Relaxed structures: InGaAs2

In InGaAs2, every As atom was replaced by N, P or Sb. Each began in the structure of InGaAs2, and the atoms and the lattice relaxed within its symmetry.

InGaAs2 (R3m), relaxed in LDA (CP2K):
{"group": "R3m", "cell": {"a": 4.125, "c": 20.286}, "sites": [["As", "3a", 0, 0, 0.0053], ["As", "3a", 0, 0, 0.4954], ["Ga", "3a", 0, 0, 0.1251], ["In", "3a", 0, 0, 0.6243]]}

InGaN2 (R3m), relaxed in PBE (VASP):
{"group": "R3m", "cell": {"a": 3.394, "c": 16.733}, "sites": [["Ga", "3a", 0, 0, 0.876], ["In", "3a", 0, 0, 0.3754], ["N", "3a", 0, 0, 0.5065], ["N", "3a", 0, 0, 0.9921]]}

InGaSb2 (R3m), relaxed in PBE (VASP):
{"group": "R3m", "cell": {"a": 4.545, "c": 22.315}, "sites": [["Ga", "3a", 0, 0, 0.1251], ["In", "3a", 0, 0, 0.6245], ["Sb", "3a", 0, 0, 0.0045], ["Sb", "3a", 0, 0, 0.496]]}

InGaP2 (R3m), held on the lattice of InGaAs2, relaxed in PBE (VASP):
{"group": "R3m", "cell": {"a": 4.224, "c": 20.74}, "sites": [["Ga", "3a", 0, 0, 0.1241], ["In", "3a", 0, 0, 0.6253], ["P", "3a", 0, 0, 0.0049], ["P", "3a", 0, 0, 0.4957]]}
